Relaxed structures from a DFT study of interstitial Ag in ZrO2 (P21/c)

They can include metastable forms and reference structures, such as a clean host or a free molecule. Learned potentials proposed many of the starting structures, and made any amorphous part.

A periodic cell (AgO48Zr24, charge +1), relaxed in r2SCAN:
73
Lattice="6.0144 -5.2253 -5.2696 6.0144 5.2253 -5.2696 3.4302 0 10.5104" pbc="T T T"
O 8.523 0.856 -7.066
Zr 10.237 -0.218 -6.749
Zr 7.344 -2.8 -6.363
Zr 7.377 2.41 -6.374
O 9.094 -1.765 -6.046
O 10.955 1.266 -5.36
O 6.274 -1.23 -5.197
O 11.422 -1.255 -5.125
O 6.256 3.962 -5.121
O 8.155 1.737 -4.49
O 7.91 -3.249 -4.267
Zr 9.899 2.781 -4.181
Zr 9.85 -2.289 -4.101
Zr 6.971 0.245 -3.788
Zr 12.117 0.226 -3.73
Zr 6.753 -5.038 -3.618
O 8.732 -0.756 -3.463
O 5.397 1.335 -2.785
O 5.285 -3.873 -2.699
O 10.538 1.357 -2.739
O 5.925 -1.385 -2.603
O 11.005 -1.325 -2.503
O 5.786 3.876 -2.472
O 7.663 -4.401 -1.789
O 2.59 0.889 -1.812
O 7.689 0.886 -1.819
O 12.848 0.871 -1.81
Zr 4.405 -0.259 -1.717
Zr 9.43 -0.184 -1.507
Zr 14.571 -0.222 -1.532
Zr 6.537 -2.834 -1.097
Zr 6.534 2.404 -1.088
O 3.133 -1.751 -0.863
O 8.273 -1.755 -0.852
O 8.236 3.499 -0.766
O 4.984 1.263 -0.148
O 10.087 1.287 -0.117
O 5.47 -1.282 0.058
O 10.577 -1.261 0.112
Ag 3.124 0.294 0.473
O 7.269 -3.466 0.824
O 7.266 1.757 0.829
O 12.417 1.753 0.798
Zr 9.009 -2.391 1.097
Zr 9.004 2.837 1.117
Zr 6.106 0.215 1.517
Zr 11.236 0.226 1.509
O 12.962 -0.863 1.805
O 7.833 -0.849 1.782
O 7.825 4.364 1.823
O 2.494 -1.081 1.961
O 9.667 -3.875 2.525
O 4.476 1.364 2.507
O 9.658 1.352 2.507
O 4.963 -1.324 2.715
O 10.144 -1.346 2.73
O 10.155 3.897 2.744
O 6.811 0.866 3.44
Zr 8.568 -0.193 3.712
Zr 3.408 -0.24 3.771
Zr 5.654 -2.819 4.151
Zr 5.634 2.394 4.156
O 7.395 -1.751 4.398
O 7.372 3.474 4.434
O 9.207 -3.966 5.15
O 9.228 1.292 5.124
O 4.061 1.266 5.159
O 4.565 -1.262 5.374
O 6.387 1.737 6.071
Zr 8.152 -2.409 6.298
Zr 8.103 2.824 6.345
Zr 5.204 0.225 6.793
O 6.971 -0.871 7.003

A periodic cell (AgO48Zr24, charge +3), relaxed in r2SCAN:
73
Lattice="6.0144 -5.2253 -5.2696 6.0144 5.2253 -5.2696 3.4302 0 10.5104" pbc="T T T"
O 8.477 0.881 -7.061
Zr 10.165 -0.229 -6.738
O 9.033 -1.775 -6.066
O 10.917 1.253 -5.35
O 6.258 -1.261 -5.206
O 11.405 -1.278 -5.156
O 6.217 3.967 -5.125
O 8.142 1.767 -4.494
O 8.061 -3.53 -4.409
Zr 9.906 -2.38 -4.156
Zr 9.923 2.722 -4.162
Zr 7.01 0.223 -3.82
Zr 12.103 0.187 -3.737
Zr 6.595 -5.03 -3.557
O 8.694 -0.891 -3.496
O 5.418 1.345 -2.815
O 5.209 -3.833 -2.665
O 10.506 1.313 -2.75
O 5.951 -1.401 -2.62
O 10.996 -1.365 -2.532
O 5.742 3.873 -2.472
O 7.609 -4.404 -1.822
O 7.661 0.829 -1.843
O 2.615 0.892 -1.766
O 12.817 0.851 -1.814
Zr 4.566 -0.203 -1.729
Zr 9.409 -0.234 -1.53
Zr 14.534 -0.219 -1.541
Zr 6.515 -2.844 -1.072
Zr 6.537 2.399 -1.111
O 3.098 -1.704 -0.882
O 8.252 3.479 -0.891
O 8.244 -1.779 -0.842
O 4.943 1.251 -0.164
O 10.053 1.265 -0.14
Ag 2.57 -0.005 -0.01
O 5.412 -1.285 0.051
O 10.552 -1.273 0.093
O 7.237 -3.481 0.828
O 7.235 1.766 0.8
O 12.355 1.778 0.8
Zr 8.977 -2.397 1.087
Zr 8.98 2.825 1.073
Zr 6.071 0.211 1.495
Zr 11.195 0.225 1.483
O 2.529 -0.901 1.748
O 7.786 -0.86 1.771
O 12.947 -0.829 1.79
O 7.827 4.363 1.794
O 9.683 -3.877 2.532
O 4.445 1.321 2.481
O 9.605 1.358 2.485
O 4.907 -1.356 2.693
O 10.101 -1.318 2.702
O 10.145 3.897 2.74
O 6.761 0.852 3.432
Zr 3.404 -0.184 3.732
Zr 8.5 -0.195 3.692
Zr 5.613 -2.835 4.136
Zr 10.68 -2.727 4.118
Zr 5.61 2.394 4.15
Zr 10.697 2.371 4.108
O 7.356 -1.756 4.393
O 7.357 3.447 4.42
O 4.032 1.252 5.141
O 9.199 1.271 5.11
O 9.176 -3.948 5.177
O 4.541 -1.259 5.351
O 6.333 1.746 6.117
Zr 8.073 -2.39 6.296
Zr 8.052 2.82 6.335
Zr 5.171 0.177 6.76
O 6.983 -0.823 7.039

A periodic cell (AgO48Zr24, charge -1), relaxed in r2SCAN:
73
Lattice="6.0144 -5.2253 -5.2696 6.0144 5.2253 -5.2696 3.4302 0 10.5104" pbc="T T T"
O 8.479 0.856 -7.057
Zr 10.252 -0.212 -6.802
Zr 7.372 -2.889 -6.39
Zr 7.338 2.437 -6.402
O 9.056 -1.76 -6.056
O 10.868 1.245 -5.338
O 11.462 -1.271 -5.211
O 6.219 -1.145 -5.183
O 6.228 4.014 -5.185
O 8.043 1.856 -4.46
Zr 9.975 -2.497 -4.303
Zr 9.835 2.853 -4.138
Zr 12.06 0.221 -3.751
Zr 6.895 0.371 -3.792
O 8.845 -0.604 -3.61
Ag 7.551 -2.289 -3.396
O 5.348 1.407 -2.804
O 5.166 -3.924 -2.683
O 10.515 1.377 -2.73
O 10.997 -1.367 -2.577
O 5.806 3.898 -2.552
O 5.673 -1.251 -2.443
O 2.579 1.049 -2.098
O 7.68 0.874 -1.859
O 12.822 0.869 -1.84
O 7.594 -4.508 -1.677
Zr 9.427 -0.198 -1.576
Zr 14.567 -0.193 -1.571
Zr 4.131 -0.152 -1.506
Zr 6.541 2.431 -1.176
Zr 6.41 -2.856 -1.071
O 8.192 -1.716 -0.861
O 3.045 -1.712 -0.812
O 8.28 3.42 -0.826
O 5.052 1.283 -0.19
O 10.069 1.258 -0.133
O 5.361 -1.273 0.148
O 10.547 -1.271 0.064
O 2.519 1.106 0.338
O 7.212 -3.454 0.828
O 12.398 1.725 0.801
O 7.258 1.752 0.812
Zr 8.978 -2.394 1.057
Zr 8.974 2.832 1.086
Zr 6.097 0.197 1.494
Zr 11.197 0.213 1.506
Zr 0.964 0.293 1.552
O 7.813 -0.874 1.783
O 12.887 -0.907 1.809
O 7.793 4.371 1.768
O 2.61 -0.958 1.913
O 9.613 -3.894 2.456
O 4.497 1.306 2.464
O 9.625 1.349 2.482
O 10.117 -1.362 2.705
O 5 -1.341 2.742
O 10.125 3.904 2.702
O 6.821 0.866 3.404
Zr 3.387 -0.239 3.73
Zr 8.554 -0.212 3.706
Zr 5.641 2.393 4.094
Zr 5.645 -2.824 4.158
O 7.368 -1.74 4.429
O 7.344 3.521 4.384
O 9.216 -3.913 5.1
O 4.042 1.291 5.094
O 9.19 1.341 5.084
O 4.54 -1.271 5.34
O 6.412 1.729 5.941
Zr 8.107 2.886 6.309
Zr 8.122 -2.39 6.38
Zr 5.2 0.25 6.687
O 6.868 -0.891 7.052

A periodic cell (AgO48Zr24, atomic moments summing to 0.8 μB), relaxed in r2SCAN:
73
Lattice="6.0144 -5.2253 -5.2696 6.0144 5.2253 -5.2696 3.4302 0 10.5104" pbc="T T T"
O 8.486 0.86 -7.07
Zr 10.252 -0.205 -6.817
Zr 7.366 -2.86 -6.44
Zr 7.34 2.428 -6.409
O 9.101 -1.769 -6.119
O 10.856 1.242 -5.328
O 11.494 -1.258 -5.226
O 6.287 -1.231 -5.18
O 6.232 3.984 -5.182
O 8.045 1.84 -4.457
Zr 10.025 -2.428 -4.316
Zr 9.815 2.857 -4.144
Zr 6.913 0.324 -3.806
Zr 12.068 0.226 -3.737
O 8.848 -0.666 -3.631
Ag 7.593 -2.369 -3.244
O 5.353 1.378 -2.807
O 5.187 -3.92 -2.705
O 10.507 1.377 -2.732
O 11.012 -1.352 -2.574
O 5.813 3.882 -2.562
O 5.701 -1.278 -2.492
O 2.543 0.934 -1.967
O 7.685 0.849 -1.874
O 12.826 0.876 -1.834
O 7.607 -4.444 -1.741
Zr 4.198 -0.195 -1.551
Zr 9.44 -0.196 -1.567
Zr 14.561 -0.202 -1.568
Zr 6.545 2.4 -1.184
Zr 6.378 -2.842 -1.007
O 8.194 -1.715 -0.851
O 8.269 3.438 -0.856
O 3.052 -1.714 -0.82
O 5.002 1.277 -0.193
O 10.065 1.263 -0.144
O 5.361 -1.265 0.135
O 10.552 -1.263 0.058
O 2.347 1.45 0.558
O 7.221 -3.464 0.833
O 12.389 1.738 0.787
O 7.246 1.751 0.786
Zr 8.982 -2.385 1.05
Zr 8.969 2.836 1.076
Zr 6.089 0.207 1.503
Zr 11.203 0.225 1.494
Zr 0.876 0.214 1.553
O 2.607 -0.899 1.849
O 7.804 -0.873 1.784
O 12.911 -0.883 1.779
O 7.795 4.369 1.776
O 9.624 -3.878 2.462
O 4.502 1.342 2.459
O 9.624 1.352 2.474
O 10.123 -1.352 2.692
O 4.978 -1.331 2.733
O 10.12 3.901 2.703
O 6.823 0.868 3.412
Zr 3.379 -0.214 3.713
Zr 8.556 -0.218 3.7
Zr 5.633 -2.813 4.147
Zr 5.638 2.392 4.106
O 7.38 -1.741 4.42
O 7.354 3.5 4.39
O 9.24 -3.923 5.115
O 4.039 1.287 5.097
O 9.197 1.295 5.088
O 4.534 -1.267 5.341
O 6.381 1.74 5.997
Zr 8.092 2.856 6.313
Zr 8.106 -2.397 6.353
Zr 5.192 0.226 6.713
O 6.889 -0.881 7.027

A periodic cell (AgO48Zr24, charge +2, atomic moments summing to 0.9 μB), relaxed in r2SCAN:
73
Lattice="6.0144 -5.2253 -5.2696 6.0144 5.2253 -5.2696 3.4302 0 10.5104" pbc="T T T"
O 8.473 0.844 -7.067
Zr 10.18 -0.232 -6.74
O 9.04 -1.769 -6.062
O 10.918 1.249 -5.349
O 6.256 -1.257 -5.209
O 11.397 -1.282 -5.147
O 6.226 3.965 -5.122
O 8.134 1.761 -4.496
O 8.011 -3.442 -4.359
Zr 9.899 2.751 -4.172
Zr 9.865 -2.386 -4.149
Zr 6.994 0.225 -3.817
Zr 12.09 0.191 -3.738
Zr 6.646 -5.025 -3.553
O 8.7 -0.853 -3.49
O 5.411 1.344 -2.817
O 10.501 1.327 -2.753
O 5.222 -3.842 -2.672
O 5.937 -1.391 -2.615
O 10.985 -1.363 -2.53
O 5.748 3.874 -2.47
O 2.624 0.942 -1.861
O 7.61 -4.403 -1.785
O 7.658 0.841 -1.837
O 12.812 0.849 -1.814
Zr 4.513 -0.208 -1.734
Zr 9.403 -0.225 -1.531
Zr 14.54 -0.219 -1.541
Zr 6.501 -2.838 -1.073
Zr 6.524 2.398 -1.104
O 3.149 -1.792 -0.931
O 8.238 -1.773 -0.845
O 8.237 3.477 -0.844
O 4.934 1.254 -0.166
O 10.054 1.267 -0.139
Ag 2.571 -0.006 -0.01
O 5.416 -1.277 0.055
O 10.549 -1.273 0.092
O 7.228 -3.473 0.835
O 7.233 1.761 0.809
O 12.365 1.768 0.8
Zr 8.973 -2.398 1.088
Zr 8.98 2.83 1.082
Zr 6.065 0.212 1.494
Zr 11.201 0.218 1.484
O 2.521 -0.95 1.843
O 7.792 -0.856 1.768
O 12.947 -0.846 1.788
O 7.818 4.362 1.799
O 9.661 -3.88 2.527
O 4.443 1.319 2.484
O 9.619 1.356 2.484
O 4.928 -1.352 2.696
O 10.104 -1.334 2.706
O 10.147 3.9 2.739
O 6.771 0.855 3.426
Zr 3.394 -0.212 3.734
Zr 8.514 -0.198 3.692
Zr 5.616 -2.834 4.135
Zr 10.705 -2.759 4.126
Zr 5.61 2.389 4.141
Zr 10.739 2.377 4.102
O 7.363 -1.761 4.387
O 7.357 3.456 4.413
O 4.032 1.257 5.141
O 9.208 1.275 5.101
O 9.173 -3.956 5.169
O 4.543 -1.264 5.351
O 6.351 1.744 6.069
Zr 8.088 -2.395 6.297
Zr 8.066 2.821 6.327
Zr 5.181 0.205 6.758
O 6.98 -0.828 7.007

A periodic cell (AgO96Zr48, charge +1), relaxed in r2SCAN:
145
Lattice="-4.2916 10.4506 -5.2504 -4.2916 -10.4506 -5.2504 -6.8758 0 10.5295" pbc="T T T"
Zr -7.869 0.193 -8.875
O -8.828 -1.341 -7.739
O -6.913 -4.336 -7.074
O -6.959 0.834 -7.047
Zr -10.395 -0.219 -6.739
Zr -8.094 2.411 -6.36
Zr -8.1 -2.833 -6.346
O -6.35 3.48 -6.105
O -6.396 -1.728 -6.013
O -4.55 -9.193 -5.356
O -4.531 -3.938 -5.379
O -9.668 1.268 -5.369
O -4.529 1.264 -5.382
O -4.523 6.506 -5.366
O -9.202 -1.27 -5.152
O -7.358 -3.486 -4.425
O -7.333 1.761 -4.447
O -7.367 6.966 -4.428
Zr -5.628 -7.607 -4.169
Zr -10.748 -2.443 -4.184
Zr -5.599 2.838 -4.16
Zr -5.649 8.044 -4.15
Zr -5.615 -2.401 -4.141
Zr -8.481 0.219 -3.776
Zr -8.531 -5.021 -3.724
Zr -3.394 -4.983 -3.742
Zr -3.381 0.218 -3.733
Zr -8.538 5.433 -3.724
Zr -3.379 5.444 -3.738
O -11.927 -0.885 -3.492
O -6.793 4.357 -3.459
O -6.797 -6.095 -3.448
O -6.773 -0.859 -3.449
O -10.071 1.321 -2.782
O -5.037 -9.089 -2.709
O -10.108 -3.901 -2.735
O -4.961 -3.886 -2.739
O -4.954 1.347 -2.748
O -4.951 6.574 -2.743
O -9.555 -1.397 -2.576
O -4.458 -6.571 -2.536
O -4.465 -1.347 -2.514
O -9.628 3.863 -2.51
O -4.468 3.885 -2.519
O -7.775 -4.384 -1.798
O -2.642 -4.352 -1.804
O -12.889 0.883 -1.795
O -7.779 0.858 -1.819
O -2.63 0.87 -1.813
O -7.789 6.08 -1.806
Zr -11.066 -0.265 -1.703
Zr -6.038 -5.459 -1.527
Zr -6.043 -0.22 -1.522
Zr -6.047 5.004 -1.536
Zr -8.939 -2.861 -1.096
Zr -3.822 -2.831 -1.101
Zr -8.936 2.395 -1.108
Zr -3.817 2.393 -1.107
Zr -8.979 7.606 -1.103
O -12.345 -1.765 -0.851
O -7.232 -6.981 -0.818
O -7.215 -1.761 -0.824
O -2.084 -1.75 -0.824
O -7.221 3.479 -0.823
O -2.086 3.488 -0.828
O -7.237 8.673 -0.833
O -10.48 1.257 -0.154
O -10.529 -3.979 -0.1
O -5.391 -3.969 -0.111
O -5.389 1.266 -0.114
O -10.55 6.495 -0.1
O -5.383 6.486 -0.121
O -10.062 -6.507 0.132
O -4.897 -6.502 0.107
O -10.013 -1.297 0.078
O -4.905 -1.27 0.118
O -10.056 3.968 0.128
O -4.902 3.956 0.111
Ag -12.352 0.278 0.484
O -8.208 -8.721 0.828
O -13.329 -3.534 0.789
O -8.203 -3.501 0.828
O -8.198 1.742 0.819
O -3.072 1.752 0.821
O -8.208 6.958 0.814
O -13.569 1.981 1.01
Zr -6.477 -7.628 1.09
Zr -11.602 -2.467 1.102
Zr -6.471 -2.407 1.105
Zr -6.472 2.831 1.107
Zr -11.643 2.947 1.163
Zr -9.38 -5.027 1.539
Zr -9.364 0.21 1.519
Zr -4.252 0.221 1.523
Zr -9.385 5.456 1.534
O -7.661 -6.113 1.824
O -7.657 -0.879 1.81
O -2.516 -0.853 1.799
O -7.663 4.349 1.812
O -12.772 4.473 1.811
O -12.993 -1.102 1.977
O -10.956 -3.893 2.529
O -5.826 -3.896 2.521
O -5.833 1.343 2.521
O -10.997 1.358 2.497
O -10.96 6.591 2.534
O -5.344 -1.353 2.746
O -10.522 -1.338 2.727
O -5.333 3.872 2.746
O -10.488 -6.575 2.763
O -10.487 3.9 2.762
O -10.48 9.121 2.764
O -8.658 0.86 3.444
O -8.636 6.097 3.443
O -8.646 -4.368 3.469
O -3.531 0.852 3.464
Zr -6.908 -5.45 3.737
Zr -12.071 -5.436 3.746
Zr -6.907 -0.218 3.738
Zr -6.913 4.995 3.731
Zr -12.079 -0.25 3.776
Zr -12.063 5.043 3.765
Zr -9.854 -8.026 4.178
Zr -9.819 -2.823 4.162
Zr -9.828 2.389 4.159
Zr -4.686 2.394 4.163
Zr -9.819 7.621 4.159
O -8.092 -1.739 4.438
O -8.095 3.473 4.443
O -8.093 -6.985 4.469
O -6.256 1.261 5.161
O -10.936 -6.461 5.363
O -10.922 -1.266 5.377
O -5.764 -1.268 5.378
O -10.911 3.961 5.382
O -10.938 9.181 5.408
O -9.091 -3.45 6.088
O -9.081 1.741 6.081
Zr -7.342 -2.387 6.369
Zr -7.349 2.824 6.37
Zr -5.112 0.22 6.793
O -8.516 -0.861 7.075
O -8.521 4.351 7.08
O -6.668 1.347 7.795
Zr -7.78 -0.225 9.004

A periodic cell (AgO96Zr48, charge +3), relaxed in r2SCAN:
145
Lattice="-4.2916 10.4506 -5.2504 -4.2916 -10.4506 -5.2504 -6.8758 0 10.5295" pbc="T T T"
Zr -8.008 0.214 -8.783
O -8.845 -1.331 -7.708
O -6.929 -4.342 -7.066
O -6.996 0.86 -7.051
Zr -10.447 -0.216 -6.687
Zr -8.109 -2.829 -6.332
Zr -8.127 2.443 -6.317
O -6.37 -1.73 -6.124
O -6.372 3.482 -6.067
O -4.53 -3.955 -5.37
O -4.536 1.272 -5.376
O -4.544 6.489 -5.358
O -4.552 -9.167 -5.309
O -9.678 1.27 -5.341
O -9.213 -1.27 -5.14
O -7.359 -3.464 -4.429
O -7.336 1.777 -4.428
O -7.385 6.971 -4.42
Zr -5.685 -7.584 -4.152
Zr -10.764 -2.442 -4.164
Zr -5.602 -2.404 -4.161
Zr -5.6 2.853 -4.139
Zr -5.685 8.038 -4.133
Zr -8.444 0.216 -3.793
Zr -8.549 -5.007 -3.717
Zr -3.39 -5.001 -3.721
Zr -3.387 0.217 -3.721
Zr -8.548 5.433 -3.707
Zr -3.388 5.447 -3.727
O -6.74 -0.844 -3.482
O -6.811 -6.065 -3.442
O -11.895 -0.859 -3.431
O -6.801 4.365 -3.441
O -10.046 1.331 -2.773
O -5.101 -9.046 -2.659
O -10.122 -3.889 -2.709
O -4.965 -3.881 -2.739
O -4.954 1.353 -2.734
O -4.959 6.586 -2.729
O -9.498 -1.404 -2.571
O -4.477 -6.561 -2.522
O -4.46 -1.349 -2.513
O -9.641 3.865 -2.501
O -4.471 3.897 -2.511
O -7.789 -4.386 -1.789
O -2.637 -4.362 -1.811
O -7.799 0.828 -1.799
O -2.633 0.88 -1.796
O -7.799 6.085 -1.79
Zr -10.884 -0.214 -1.698
O -12.836 0.892 -1.737
Zr -6.051 -5.444 -1.514
Zr -6.037 -0.221 -1.516
Zr -6.051 5.018 -1.523
Zr -8.915 -2.866 -1.079
Zr -3.832 -2.835 -1.105
Zr -8.915 2.412 -1.097
Zr -3.838 2.4 -1.096
Zr -8.999 7.598 -1.091
O -7.241 -6.986 -0.802
O -7.209 -1.762 -0.821
O -2.085 -1.759 -0.819
O -12.371 -1.702 -0.84
O -7.215 3.48 -0.81
O -2.094 3.492 -0.819
O -7.263 8.673 -0.803
O -10.548 -3.956 -0.082
O -5.399 -3.964 -0.103
O -10.514 1.259 -0.138
O -5.406 1.267 -0.104
O -10.559 6.488 -0.084
O -5.395 6.494 -0.1
Ag -12.884 -0.001 0.024
O -10.071 -6.496 0.139
O -4.913 -6.494 0.12
O -10.047 -1.283 0.079
O -4.902 -1.268 0.124
O -10.056 3.962 0.128
O -4.908 3.963 0.123
O -13.352 -3.467 0.823
O -8.213 -3.492 0.839
O -8.222 1.759 0.839
O -3.1 1.763 0.841
O -8.226 6.969 0.837
O -8.231 -8.719 0.893
O -13.396 1.702 0.887
Zr -6.491 -7.622 1.102
Zr -11.564 -2.512 1.131
Zr -6.469 -2.401 1.116
Zr -6.476 2.835 1.125
Zr -11.57 2.878 1.132
Zr -9.373 -5.027 1.547
Zr -9.377 0.215 1.525
Zr -4.271 0.22 1.536
Zr -9.39 5.458 1.545
O -7.669 -6.107 1.834
O -12.931 -0.893 1.786
O -7.674 -0.88 1.816
O -2.509 -0.828 1.818
O -12.836 4.311 1.83
O -7.67 4.362 1.831
O -10.964 -3.899 2.539
O -5.837 -3.897 2.531
O -11.005 1.334 2.5
O -5.848 1.349 2.534
O -10.992 6.568 2.545
O -10.561 -1.353 2.723
O -10.511 -6.551 2.759
O -5.354 -1.354 2.754
O -10.484 3.884 2.754
O -5.343 3.881 2.759
O -10.471 9.117 2.798
O -8.655 -4.366 3.473
O -3.569 0.843 3.503
O -8.675 0.852 3.455
O -8.641 6.139 3.469
Zr -6.919 -5.446 3.746
Zr -6.921 -0.217 3.741
Zr -6.919 5.002 3.74
Zr -12.101 -5.424 3.751
Zr -12.064 -0.179 3.771
Zr -12.085 4.993 3.754
Zr -9.911 -7.938 4.168
Zr -9.825 -2.827 4.177
Zr -9.823 2.395 4.171
Zr -4.706 2.405 4.181
Zr -9.906 7.573 4.167
O -8.123 -6.984 4.474
O -8.102 -1.742 4.456
O -8.097 3.475 4.451
O -6.264 1.255 5.177
O -10.927 -6.494 5.38
O -10.921 -1.255 5.372
O -5.773 -1.272 5.396
O -10.917 3.963 5.383
O -10.962 9.192 5.437
O -9.087 -3.475 6.098
O -9.083 1.742 6.093
Zr -7.362 -2.394 6.379
Zr -7.359 2.827 6.372
Zr -5.12 0.179 6.778
O -8.509 -0.852 7.095
O -8.529 4.366 7.076
O -6.623 1.353 7.827
Zr -7.807 -0.215 9.025

A periodic cell (AgO96Zr48, charge -1), relaxed in r2SCAN:
145
Lattice="-4.2916 10.4506 -5.2504 -4.2916 -10.4506 -5.2504 -6.8758 0 10.5295" pbc="T T T"
Zr -7.611 0.279 -8.936
Ag -7.05 2.936 -8.612
O -8.809 -1.366 -7.746
O -6.953 -4.356 -7.047
O -7.02 0.7 -6.882
Zr -10.361 -0.224 -6.762
Zr -8.126 -2.822 -6.339
Zr -8.181 2.347 -6.285
O -6.417 3.509 -6.076
O -6.378 -1.786 -6.024
O -4.524 -9.151 -5.366
O -4.549 -3.891 -5.363
O -4.55 1.297 -5.362
O -4.555 6.503 -5.369
O -9.743 1.244 -5.302
O -9.225 -1.276 -5.1
O -7.383 -3.472 -4.405
O -7.393 1.761 -4.382
O -7.372 6.971 -4.422
Zr -5.642 2.842 -4.153
Zr -5.623 -7.623 -4.114
Zr -10.816 -2.374 -4.112
Zr -5.66 -2.364 -4.128
Zr -5.627 8.079 -4.138
Zr -8.561 -4.989 -3.711
Zr -3.41 -4.85 -3.749
Zr -8.585 0.216 -3.688
Zr -3.398 0.243 -3.714
Zr -8.555 5.444 -3.708
Zr -3.403 5.448 -3.729
O -6.857 -6.09 -3.428
O -12.006 -0.879 -3.403
O -6.836 -0.857 -3.415
O -6.822 4.363 -3.436
O -5.125 -9.152 -2.664
O -10.149 -3.853 -2.715
O -4.989 -3.831 -2.72
O -10.119 1.375 -2.713
O -4.977 1.36 -2.732
O -4.977 6.565 -2.741
O -4.488 -1.316 -2.494
O -9.653 3.902 -2.486
O -4.49 3.886 -2.514
O -4.604 -6.502 -2.445
O -9.696 -1.297 -2.449
O -12.87 1.052 -2.049
O -7.831 -4.317 -1.79
O -2.662 -4.341 -1.803
O -7.781 0.876 -1.788
O -2.648 0.881 -1.791
O -7.803 6.093 -1.79
Zr -6.114 -5.422 -1.494
Zr -11.317 -0.152 -1.458
Zr -6.06 -0.211 -1.503
Zr -6.047 5.028 -1.519
Zr -9.017 -2.797 -1.072
Zr -3.833 -2.811 -1.074
Zr -8.92 2.419 -1.119
Zr -3.822 2.41 -1.085
Zr -8.987 7.614 -1.08
O -7.277 -6.938 -0.793
O -12.429 -1.715 -0.775
O -7.265 -1.728 -0.79
O -2.108 -1.726 -0.815
O -7.211 3.496 -0.809
O -2.093 3.484 -0.806
O -7.275 8.702 -0.786
O -5.414 -3.951 -0.089
O -10.567 -3.95 -0.087
O -10.411 1.284 -0.123
O -5.399 1.277 -0.101
O -10.58 6.501 -0.076
O -5.414 6.504 -0.103
O -10.082 -6.484 0.139
O -4.932 -1.267 0.128
O -10.029 3.967 0.112
O -4.909 3.973 0.122
O -4.954 -6.502 0.159
O -10.105 -1.254 0.17
O -12.935 1.075 0.37
O -8.217 -8.719 0.742
O -13.387 -3.496 0.836
O -3.073 1.742 0.831
O -8.248 6.965 0.844
O -8.243 -3.478 0.854
O -8.197 1.764 0.854
Zr -11.51 2.715 1.018
Zr -6.519 -7.616 1.133
Zr -6.498 -2.404 1.12
Zr -6.489 2.853 1.123
Zr -11.662 -2.384 1.15
Zr -9.375 0.21 1.548
Zr -4.256 0.225 1.536
Zr -9.429 -5.008 1.558
Zr -9.432 5.45 1.559
O -12.653 4.648 1.702
O -7.665 -0.868 1.827
O -2.557 -0.895 1.823
O -7.686 4.375 1.825
O -7.708 -6.107 1.862
O -12.866 -0.987 1.967
O -10.995 -3.879 2.542
O -5.851 -3.888 2.54
O -10.976 1.303 2.53
O -5.84 1.356 2.518
O -10.974 6.623 2.558
O -5.357 -1.353 2.75
O -10.504 -6.577 2.771
O -10.477 -1.345 2.778
O -10.499 3.855 2.754
O -5.368 3.904 2.754
O -8.677 -4.352 3.5
O -8.65 0.875 3.473
O -3.542 0.853 3.453
O -8.675 6.105 3.475
Zr -6.916 -0.211 3.741
Zr -12.074 5.035 3.738
Zr -12.084 -5.433 3.764
Zr -6.941 -5.44 3.771
Zr -12.09 -0.24 3.795
Zr -6.942 5.023 3.752
Zr -4.694 2.402 4.142
Zr -9.813 -8.118 4.185
Zr -9.841 -2.793 4.165
Zr -9.847 2.397 4.171
Zr -9.859 7.646 4.188
O -8.098 -1.727 4.449
O -8.121 -6.975 4.504
O -8.117 3.495 4.461
O -6.28 1.284 5.144
O -10.977 -6.374 5.384
O -5.786 -1.266 5.367
O -10.945 -1.228 5.405
O -10.943 3.97 5.382
O -10.955 9.204 5.391
O -9.136 -3.342 6.122
O -9.098 1.763 6.103
Zr -7.343 -2.354 6.387
Zr -7.36 2.846 6.388
Zr -5.129 0.251 6.74
O -8.527 -0.831 7.087
O -8.544 4.361 7.092
O -6.706 1.342 7.786
O -6.201 -1.306 8.014
Zr -7.783 -0.202 9.019
